Relaxed structures: FeCo2Ni2

In FeCo2Ni2, every Ni atom was replaced by Mn, Pd or Pt. Each began in the structure of FeCo2Ni2, and the atoms and the lattice relaxed within its symmetry.

FeCo2Pt2 (I4/mmm), held on the lattice of FeCo2Ni2, spin-polarized, relaxed in PBE (VASP):
{"group": "I4/mmm", "cell": {"a": 2.482, "c": 17.972}, "sites": [["Co", "4e", 0, 0, 0.0887], ["Fe", "2b", 0, 0, 0.5], ["Pt", "4e", 0, 0, 0.3094]]}
